Computed properties of SiNi3Ge2 (P3m1)

This crystal was built from PtNi3Ge2 (P3m1; itself made from Ni2Ge by substitution) by replacing Pt by Si.

GPAW relaxed the cell in PBEsol, with GPAW's PBE PAW data sets, plane waves to 650 eV, Gaussian smearing of 0.1 eV. A copy was also relaxed with the machine-learned potential PET-OMat-S.

Computing times, on virtual CPUs of a shared Intel Xeon server
Method | k-points | One run
PBEsol (GPAW) | 9×9×3 | 3.2 min on 8 CPUs
r2SCAN (VASP) | 9×9×3 | not given
PET-OMat-S | n/a | under 1 s on 1 CPU
One run is the wall time to compute the 12-atom cell from scratch, at fixed geometry with those k-points, plus any analysis of its bands, orbitals and charges, which differs between methods.

An atom moved by 2.0 Å as the cell relaxed, so its bonds may not be those that it was built with. The properties listed below are for a state with no moment on Ni. The density of states is a broadened average over interpolated bands, and can be 20% or more from the value at the Fermi level itself.

The crystal is trigonal, P3m1 (No. 156), with a = 3.899 Å, c = 11.994 Å. Its sites are Ni 1a (0, 0, 0.1073), 1c (2/3, 1/3, 0.5032), 1b (1/3, 2/3, 0.0055), 1b (1/3, 2/3, 0.2239), 1c (2/3, 1/3, 0.8986), 1b (1/3, 2/3, 0.7920); Ge 1a (0, 0, 0.3023), 1c (2/3, 1/3, 0.1073), 1a (0, 0, 0.8917), 1c (2/3, 1/3, 0.6979); Si 1a (0, 0, 0.5469), 1b (1/3, 2/3, 0.4234).

Formation energy (eV/atom): PBEsol gives −0.220, PET-OMat-S gives −0.154
Volume per atom (Å³): PBEsol gives 13.16, PET-OMat-S gives 13.62
Bulk modulus (GPa): PET-OMat-S gives 113
Density of states within 0.4 eV of E_F (states/eV per atom): PBEsol gives 0.44

It has no band gap in PBEsol.

At 0 K, PET-OMat-S finds no imaginary vibration in a supercell of 48 atoms.